Relaxed structures: Sr2SnO4

In Sr2SnO4, one Sn atom in 4 was replaced by Si, Mn or Fe. All runs used one cell of 28 atoms, in which the atoms and the lattice relaxed.

Si substituting for Sn in Sr2SnO4 (Cmce), 1 in 4, relaxed in HSE06:
28
Lattice="-2.8117 6.2414 0.0057 5.6276 -0.0034 -5.6436 -5.5926 0.0088 -5.6094" pbc="T T T"
O -1.368 0.039 -9.857
O 1.525 0.026 -9.746
Sr -2.659 4.415 -8.474
O 0.049 4.419 -8.505
Sr 0.076 1.839 -8.426
O -2.594 2.035 -8.217
O -1.285 6.176 -7.127
O -4.176 5.929 -7.023
O -0.088 2.017 -5.86
Sr 2.839 1.788 -5.766
Sr -0.008 4.417 -5.667
Sn 0.018 0.003 -5.626
Sr -2.769 1.83 -5.58
O -5.598 2.051 -5.649
O 2.821 4.196 -5.599
Sr -5.615 4.459 -5.481
O -2.689 4.229 -5.388
O 1.4 0.318 -4.224
O -1.491 0.071 -4.12
O -0.183 4.211 -3.03
Si -2.796 0.004 -2.805
Sn 2.814 -0.002 -2.822
Sr -0.117 1.832 -2.774
Sr -2.852 4.408 -2.821
O -2.826 1.828 -2.743
O -4.302 6.22 -1.501
O -1.409 6.208 -1.39
Sn 0 0 0

Si substituting for Sn in Sr2SnO4 (Cmce), 1 in 4, relaxed in PBEsol:
28
Lattice="-2.8074 6.2019 0.0096 5.6243 -0.0045 -5.6695 -5.5787 0.0076 -5.6246" pbc="T T T"
O -1.358 0.159 -9.894
O 0.055 4.365 -8.555
Sr -2.658 4.378 -8.517
Sr 0.082 1.832 -8.445
O -2.607 2.03 -8.151
O -1.276 6.122 -7.156
O -4.159 5.815 -7.048
O -0.1 2.015 -5.929
Sr 2.832 1.775 -5.813
O -5.536 2.056 -5.745
Sr 0.002 4.382 -5.684
Sn 0.023 0.002 -5.647
Sr -2.764 1.823 -5.601
O 2.775 4.149 -5.539
Sr -5.593 4.43 -5.472
O -2.661 4.19 -5.355
O 1.398 0.39 -4.236
O -4.093 0.047 -4.108
O -1.486 0.083 -4.129
O -0.154 4.175 -3.134
Si -2.789 0.004 -2.812
Sn 2.812 -0.002 -2.835
Sr -0.103 1.827 -2.768
Sr -2.844 4.373 -2.84
O -2.817 1.84 -2.73
O -4.293 6.162 -1.507
O -1.404 6.046 -1.391
Sn 0 0 0

Si substituting for Sn in Sr2SnO4 (Cmce), 1 in 4, relaxed in r2SCAN:
28
Lattice="-2.8112 6.2642 0.0044 5.626 -0.0025 -5.6368 -5.5968 0.0077 -5.6085" pbc="T T T"
O -1.371 0.03 -9.848
O 1.524 0.017 -9.739
Sr -2.678 4.433 -8.462
O 0.045 4.429 -8.485
Sr 0.071 1.852 -8.424
O -2.619 2.047 -8.243
O -1.289 6.21 -7.127
O -4.183 5.99 -7.018
O -0.078 2.031 -5.825
Sr 2.832 1.8 -5.746
Sr -0.008 4.438 -5.665
Sn 0.015 0.003 -5.623
Sr -2.774 1.831 -5.576
O -5.599 2.058 -5.632
O 2.817 4.212 -5.609
Sr -5.614 4.469 -5.495
O -2.704 4.238 -5.416
O 1.401 0.28 -4.223
O -1.493 0.059 -4.114
O -0.163 4.222 -2.998
Si -2.798 0.004 -2.804
Sn 2.813 -0.001 -2.818
O -2.827 1.841 -2.756
Sr -0.104 1.837 -2.779
Sr -2.853 4.417 -2.817
O -4.306 6.252 -1.502
O -1.411 6.24 -1.393
Sn 0 0 0

Si substituting for Sn in Sr2SnO4 (Cmce), 1 in 4, relaxed in r2SCAN+rVV10:
28
Lattice="-2.7987 6.2521 0.0041 5.6032 -0.0013 -5.6117 -5.5771 0.0055 -5.5865" pbc="T T T"
O -1.365 0.022 -9.803
Sr 0.07 1.853 -8.39
Sr -2.677 4.424 -8.422
O 0.043 4.413 -8.443
O -2.625 2.047 -8.228
O -1.287 6.206 -7.099
O 1.312 6.24 -7.105
O -4.171 6 -6.985
O -0.073 2.033 -5.783
Sr 2.821 1.801 -5.712
Sn 0.013 0.002 -5.599
Sr -2.766 1.825 -5.552
O -5.582 2.054 -5.603
O 2.809 4.203 -5.591
Sr -0.007 4.432 -5.642
Sr -5.593 4.456 -5.482
O -2.7 4.223 -5.411
O 1.399 0.257 -4.209
O -4.085 0.017 -4.089
O -1.486 0.051 -4.095
O -0.148 4.209 -2.966
Si -2.789 0.003 -2.793
Sn 2.802 -0.001 -2.806
O -2.815 1.844 -2.751
Sr -0.096 1.832 -2.773
Sr -2.843 4.403 -2.804
O -1.408 6.235 -1.391
Sn 0 0 0

Mn substituting for Sn in Sr2SnO4 (Cmce), 1 in 4, spin-polarized, relaxed in HSE06:
28
Lattice="-2.8232 6.2491 0.0025 5.6443 -0.0034 -5.6886 -5.6252 0.0074 -5.6699" pbc="T T T"
O -1.399 0.151 -9.96
O 1.476 0.056 -9.862
O 0.038 4.311 -8.631
Sr -2.711 4.407 -8.569
Sr 0.059 1.824 -8.482
O -2.689 2.031 -8.237
O -1.325 6.151 -7.154
O -4.194 5.947 -7.106
O -0.076 2.016 -5.931
Sr 2.826 1.798 -5.823
O -5.588 2.049 -5.801
Sn 0.01 0.002 -5.679
Sr -2.801 1.839 -5.656
Sr -0.004 4.414 -5.7
O 2.784 4.204 -5.555
Sr -5.63 4.455 -5.533
O -2.728 4.237 -5.425
O 1.39 0.306 -4.25
O -1.479 0.102 -4.202
O -0.115 4.222 -3.119
Sr -2.863 4.429 -2.874
Mn -2.813 0.004 -2.835
Sn 2.822 -0.002 -2.844
Sr -0.093 1.846 -2.787
O -2.842 1.942 -2.725
O -4.28 6.198 -1.494
O -1.405 6.102 -1.396
Sn 0 0 0

Mn substituting for Sn in Sr2SnO4 (Cmce), 1 in 4, spin-polarized, relaxed in PBEsol:
28
Lattice="-2.8204 6.2094 0.0042 5.6374 -0.0055 -5.7067 -5.6128 0.0089 -5.6825" pbc="T T T"
O -1.396 0.225 -9.992
O 1.478 0.066 -9.884
O 0.04 4.268 -8.665
Sr -2.695 4.372 -8.598
Sr 0.068 1.81 -8.497
O -2.679 2.027 -8.194
O -1.319 6.1 -7.175
O -4.18 5.841 -7.128
O -0.092 2.017 -5.985
Sr 2.82 1.782 -5.862
O -5.547 2.056 -5.861
Sn 0.012 0.002 -5.695
Sr -2.796 1.83 -5.665
Sr 0 4.383 -5.72
O 2.752 4.157 -5.524
Sr -5.616 4.43 -5.523
O -2.703 4.196 -5.401
O 1.384 0.372 -4.257
O -1.477 0.113 -4.21
O -0.117 4.186 -3.191
Sn 2.819 -0.003 -2.853
Sr -2.864 4.403 -2.888
Mn -2.806 0.004 -2.841
Sr -0.101 1.841 -2.788
O -2.836 1.945 -2.72
O -4.273 6.147 -1.501
O -1.4 5.988 -1.393
Sn 0 0 0

Mn substituting for Sn in Sr2SnO4 (Cmce), 1 in 4, spin-polarized, relaxed in r2SCAN:
28
Lattice="-2.8247 6.2722 0.0023 5.6494 -0.0022 -5.6844 -5.6315 0.0061 -5.6669" pbc="T T T"
O -1.395 0.13 -9.947
O 0.039 4.321 -8.606
Sr -2.722 4.426 -8.555
Sr 0.06 1.832 -8.484
O -2.702 2.043 -8.263
O -1.334 6.188 -7.152
O 1.363 6.23 -7.17
O -4.205 5.997 -7.095
O -0.072 2.03 -5.899
Sr 2.831 1.807 -5.808
O -5.599 2.058 -5.774
Sn 0.009 0.002 -5.676
Sr -0.004 4.436 -5.703
Sr -2.802 1.84 -5.646
O 2.792 4.218 -5.575
O -2.735 4.246 -5.45
Sr -5.637 4.469 -5.541
O 1.399 0.279 -4.254
O -4.17 0.046 -4.179
O -1.473 0.088 -4.197
O -0.104 4.233 -3.086
Sr -2.867 4.444 -2.865
Mn -2.816 0.003 -2.833
Sn 2.825 -0.001 -2.842
Sr -0.085 1.85 -2.794
O -2.846 1.955 -2.743
O -1.411 6.146 -1.402
Sn 0 0 0

Mn substituting for Sn in Sr2SnO4 (Cmce), 1 in 4, spin-polarized, relaxed in r2SCAN+rVV10:
28
Lattice="-2.8137 6.2604 0.0023 5.6279 -0.002 -5.6594 -5.611 0.0055 -5.6429" pbc="T T T"
O -1.391 0.121 -9.904
O 0.039 4.31 -8.56
Sr 0.059 1.832 -8.451
Sr -2.717 4.419 -8.514
O -2.698 2.044 -8.241
O -4.191 6 -7.064
O -1.33 6.182 -7.122
O -0.066 2.032 -5.861
Sr 2.817 1.806 -5.776
Sn 0.008 0.002 -5.651
O -5.579 2.056 -5.74
Sr -0.003 4.429 -5.679
Sr -2.793 1.834 -5.621
O 2.782 4.208 -5.56
Sr -5.614 4.458 -5.524
O -2.731 4.232 -5.439
O -4.155 0.041 -4.162
O -1.466 0.082 -4.178
O 1.394 0.263 -4.236
O -0.099 4.22 -3.059
Mn -2.805 0.003 -2.821
Sn 2.814 -0.001 -2.83
Sr -0.08 1.845 -2.786
Sr -2.856 4.432 -2.849
O -2.835 1.954 -2.74
O -4.27 6.225 -1.479
O -1.405 6.143 -1.396
Sn 0 0 0

Fe substituting for Sn in Sr2SnO4 (Cmce), 1 in 4, spin-polarized, relaxed in HSE06:
28
Lattice="-2.8502 6.1951 0.0074 5.7066 -0.0042 -5.7618 -5.665 0.0093 -5.7212" pbc="T T T"
O -1.392 0.11 -10.057
O 0.062 4.338 -8.759
Sr -2.725 4.394 -8.682
Sr 0.052 1.786 -8.566
O -2.646 2.028 -8.325
O -4.226 5.872 -7.186
O -1.371 6.05 -7.182
O 1.419 6.111 -7.236
O -0.048 2.02 -6.057
Sr 2.867 1.762 -5.875
O -5.665 2.05 -5.859
Sn 0.021 0.003 -5.742
Sr -2.803 1.816 -5.749
Sr -0.006 4.384 -5.727
O 2.857 4.15 -5.617
Sr -5.675 4.438 -5.6
O -2.761 4.18 -5.418
O -1.438 0.15 -4.293
O 1.418 0.328 -4.29
O -4.227 0.089 -4.24
O -0.163 4.173 -3.15
Fe -2.832 0.005 -2.861
Sn 2.853 -0.002 -2.881
Sr -2.861 4.414 -2.91
Sr -0.084 1.806 -2.794
O -2.871 1.862 -2.716
O -1.417 6.09 -1.419
Sn 0 0 0

Fe substituting for Sn in Sr2SnO4 (Cmce), 1 in 4, spin-polarized, relaxed in PBEsol:
28
Lattice="-2.8476 6.1504 0.0121 5.7034 -0.0076 -5.7873 -5.6483 0.0102 -5.7332" pbc="T T T"
O -1.382 0.166 -10.093
O 0.067 4.298 -8.801
Sr -2.699 4.359 -8.713
Sr 0.064 1.775 -8.588
O -2.619 2.024 -8.289
O 1.421 6.044 -7.267
O -4.207 5.763 -7.211
O -1.357 5.992 -7.202
O -0.054 2.02 -6.115
Sr 2.864 1.739 -5.92
O -5.627 2.057 -5.92
Sn 0.028 0.001 -5.76
Sr -2.796 1.802 -5.765
Sr 0.004 4.351 -5.744
O 2.835 4.096 -5.588
Sr -5.657 4.414 -5.588
O -2.739 4.133 -5.394
O -1.436 0.161 -4.306
O 1.414 0.39 -4.298
O -4.213 0.109 -4.241
O -0.174 4.129 -3.219
Fe -2.824 0.005 -2.867
Sn 2.852 -0.004 -2.894
Sr -2.856 4.378 -2.92
Sr -0.094 1.794 -2.795
O -2.859 1.855 -2.707
O -1.411 5.987 -1.415
Sn 0 0 0

Fe substituting for Sn in Sr2SnO4 (Cmce), 1 in 4, spin-polarized, relaxed in r2SCAN:
28
Lattice="-2.8508 6.2199 0.007 5.7062 -0.0046 -5.7526 -5.6702 0.0079 -5.7175" pbc="T T T"
O -1.395 0.099 -10.043
O 0.058 4.348 -8.726
Sr -2.735 4.411 -8.663
Sr 0.052 1.795 -8.565
O -2.662 2.038 -8.338
O -4.234 5.917 -7.175
O -1.376 6.093 -7.181
O 1.415 6.151 -7.22
O -0.051 2.032 -6.024
Sr 2.865 1.77 -5.861
O -5.666 2.06 -5.833
Sn 0.018 0.002 -5.735
Sr -2.808 1.817 -5.733
Sr -0.006 4.407 -5.73
O 2.851 4.163 -5.63
Sr -5.68 4.453 -5.602
O -2.764 4.191 -5.439
O -1.439 0.13 -4.282
O 1.419 0.306 -4.288
O -4.23 0.072 -4.243
O -0.153 4.185 -3.125
Fe -2.835 0.004 -2.859
Sn 2.853 -0.002 -2.876
Sr -2.867 4.428 -2.898
Sr -0.08 1.812 -2.8
O -2.873 1.876 -2.737
O -1.42 6.125 -1.42
Sn 0 0 0

Fe substituting for Sn in Sr2SnO4 (Cmce), 1 in 4, spin-polarized, relaxed in r2SCAN+rVV10:
28
Lattice="-2.8386 6.2092 0.008 5.684 -0.0045 -5.7272 -5.6465 0.0067 -5.6907" pbc="T T T"
O -1.385 0.091 -9.994
O 0.059 4.334 -8.675
Sr -2.728 4.403 -8.618
Sr 0.055 1.797 -8.53
O -2.656 2.038 -8.311
O -1.371 6.091 -7.151
O 1.408 6.146 -7.186
O -4.218 5.917 -7.138
O -0.049 2.033 -5.984
Sr 2.855 1.769 -5.831
O -5.643 2.058 -5.795
Sn 0.019 0.001 -5.709
Sr -2.796 1.811 -5.703
Sr -0.005 4.401 -5.707
O 2.841 4.154 -5.615
Sr -5.656 4.442 -5.579
O -2.752 4.178 -5.426
O -1.43 0.12 -4.259
O 1.417 0.295 -4.272
O -4.209 0.065 -4.224
O -0.145 4.173 -3.099
Sn 2.842 -0.002 -2.864
Sr -2.856 4.415 -2.88
Fe -2.823 0.003 -2.845
Sr -0.074 1.808 -2.792
O -2.86 1.878 -2.735
O -1.416 6.121 -1.416
Sn 0 0 0
